Crystal record: LiFe6Si4 (R-3m)

This crystal was modelled from LiFe6Ge4 (R-3m) by replacing Ge by Si.

PBEsol: plane-wave DFT (GPAW), gave the structure
PET-OMat-S: machine-learned potential, relaxed for itself
LAK: meta-GGA DFT (VASP), at the PBEsol geometry

Computing times, on virtual CPUs of a shared server
Method | k-points | One run
PBEsol (GPAW) | 8×8×8 | 2.8 min on 8 CPUs
LAK (VASP) | 8×8×8 | not given
PET-OMat-S | n/a | under 1 s on 1 CPU
One run is the wall time to compute the 11-atom cell from scratch, at fixed geometry with those k-points, plus any analysis of its bands, orbitals and charges, which differs between methods.

The density of states is a broadened average over interpolated bands, and can be 20% or more from the value at the Fermi level itself. The spins were started parallel, and another order may lie lower.

The crystal is trigonal (R-3m). Its primitive cell in POSCAR format:
LiFe6Si4
1.0
-2.4236 4.1979 0
-4.8473 0 0
2.4236 -1.3993 6.2456
Li Fe Si
1 6 4
Direct
0 0 0
0.5994 0.1089 0.3077
0.4006 0.4006 0.6923
0.8911 0.4006 0.6923
0.4006 0.8911 0.6923
0.1089 0.5994 0.3077
0.5994 0.5994 0.3077
0.871 0.871 0.6129
0.6679 0.6679 0.0038
0.3321 0.3321 0.9962
0.129 0.129 0.3871

Property | PBEsol | PET-OMat-S | LAK
Formation energy (eV/atom) | −0.413 | −0.338 | n/a
Spin moment per atom (μB) | 0.81 | n/a | 1.23
Volume per atom (Å³) | 11.55 | 11.82 | n/a
Bulk modulus (GPa) | n/a | 182 | n/a
Density of states within 0.4 eV of E_F (states/eV per atom) | 0.70 | n/a | 0.39

It has no band gap in PBEsol, and the states at the Fermi level are mainly Fe d.

At 0 K, PET-OMat-S finds no imaginary vibration in a supercell of 44 atoms.